Relaxed structures: GeO2

Films of GeO2 with (100) faces were cut to different thicknesses. Each has the bulk's composition, and bare surfaces. The in-plane lattice was held at the bulk's, and all atoms relaxed.

The (100) surface of GeO2 (Pbcn), 4.3 Å film, relaxed in PBEsol (GPAW):
12
Lattice="5.3542 0 0 0 4.8054 0 0 0 17.1748" pbc="T T F"
O 3.043 2.122 6.496
O 2.312 4.524 6.496
Ge 2.085 1.118 7.59
Ge 3.269 3.521 7.59
O 0.604 0.364 8.381
O 4.75 2.767 8.381
O 3.281 0.364 8.794
O 2.073 2.767 8.794
Ge 4.762 1.118 9.585
Ge 0.592 3.521 9.585
O 0.366 2.122 10.678
O 4.989 4.524 10.678

The (100) surface of GeO2 (Pbcn), 6.5 Å film, relaxed in PBEsol (GPAW):
18
Lattice="5.3542 0 0 0 4.8054 0 0 0 19.3377" pbc="T T F"
O 3.188 2.082 6.494
O 2.167 4.484 6.494
Ge 2.069 1.111 7.556
Ge 3.285 3.514 7.556
O 3.386 0.313 8.592
O 0.607 0.37 8.585
O 1.968 2.716 8.592
O 4.747 2.772 8.585
Ge 4.626 1.201 9.669
Ge 0.728 3.604 9.669
O 3.386 2.09 10.746
O 1.968 4.492 10.746
O 0.607 2.033 10.753
O 4.747 4.436 10.753
Ge 2.069 1.292 11.782
Ge 3.285 3.694 11.782
O 3.188 0.321 12.844
O 2.167 2.724 12.844

The (100) surface of GeO2 (Pbcn), 8.7 Å film, relaxed in PBEsol (GPAW):
24
Lattice="5.3542 0 0 0 4.8054 0 0 0 21.5006" pbc="T T F"
O 3.188 2.094 6.478
O 2.167 4.497 6.478
Ge 2.062 1.123 7.541
Ge 3.292 3.525 7.541
O 3.385 0.333 8.567
O 0.626 0.388 8.61
O 1.969 2.735 8.567
O 4.729 2.791 8.61
Ge 4.576 1.226 9.673
Ge 0.778 3.628 9.673
O 0.595 2.046 10.702
O 4.759 4.448 10.702
O 3.272 2.046 10.799
O 2.082 4.448 10.799
Ge 1.899 1.226 11.827
Ge 3.455 3.628 11.827
O 0.708 0.333 12.934
O 3.303 0.388 12.89
O 4.646 2.735 12.934
O 2.051 2.791 12.89
Ge 4.739 1.123 13.96
Ge 0.615 3.525 13.96
O 0.511 2.094 15.023
O 4.844 4.497 15.023
